Orthorhombic MoAu2 from first principles

MoAu2 was derived from MoPd2 (Cmcm) by replacing Pd by Au.

Method
VASP relaxed the cell in r2SCAN, with PBE PAW potentials (Mo_sv, Au), a 450 eV cutoff, Gaussian smearing of 0.1 eV. That geometry also served for the hybrid HSE06 (VASP). A copy was also relaxed with PBEsol (VASP) and the machine-learned potential PET-OMat-S.

Computing times, on virtual CPUs of a shared Intel Xeon server
Method | k-points | One run
r2SCAN (VASP) | 8×8×8 | not given
r2SCAN (GPAW) | 8×8×8 | 2.7 min on 8 CPUs
PBEsol (VASP) | 8×8×8 | not given
revTPSS (VASP) | 8×8×8 | not given
HSE06 (VASP) | 8×8×8 | not given
PET-OMat-S | n/a | under 1 s on 1 CPU
PBEsol+DMFT (w2dynamics) | 8×8×8 | not given
One run is the wall time to compute the 6-atom cell from scratch, at fixed geometry with those k-points, plus any analysis of its bands, orbitals and charges, which differs between methods. HSE06 (VASP) takes its exact exchange from every second k-point along each axis. DMFT's k-points and times are for primitive cells, which can have fewer atoms, and one run covers its bands and all the iterations of its loop.

HSE06 tends to make a metal's bands too wide and its moments too large, so a GGA is often nearer to measurement. The density of states is a broadened average over interpolated bands, and can be 20% or more from the value at the Fermi level itself.

Properties
Formation energy (eV/atom): r2SCAN gives 0.291, PBEsol gives 0.240, PET-OMat-S gives 0.220
Volume per atom (Å³): r2SCAN gives 16.74, PBEsol gives 16.29, PET-OMat-S gives 16.93
Density of states at E_F (states/eV per atom): r2SCAN gives 0.82, HSE06 gives 0.60, PBEsol gives 0.86

It has no band gap in r2SCAN, and the states at the Fermi level are mainly Mo d and Au d. It has none in HSE06 either. Dynamical mean-field theory (PBEsol+DMFT in w2dynamics; U = 3.2 eV and J = 0.53 eV on Mo d) describes the paramagnet at 600 K. Such results depend on U and J. The paramagnet is a Fermi liquid. It has a mass enhancement of 1.2 and no large unscreened d moment.

Stability
At 0 K, PET-OMat-S finds a vibration that is very soft or unstable. In r2SCAN it is unstable against its elements.

Structure
The crystal is orthorhombic (Cmcm). Its primitive cell in POSCAR format:
MoAu2
1.0
4.2696 -2.5044 0
4.2696 2.5044 0
0 0 4.6972
Mo Au
2 4
Direct
0.8641 0.1359 0.25
0.1359 0.8641 0.75
0.5044 0.8234 0.25
0.4956 0.1766 0.75
0.8234 0.5044 0.75
0.1766 0.4956 0.25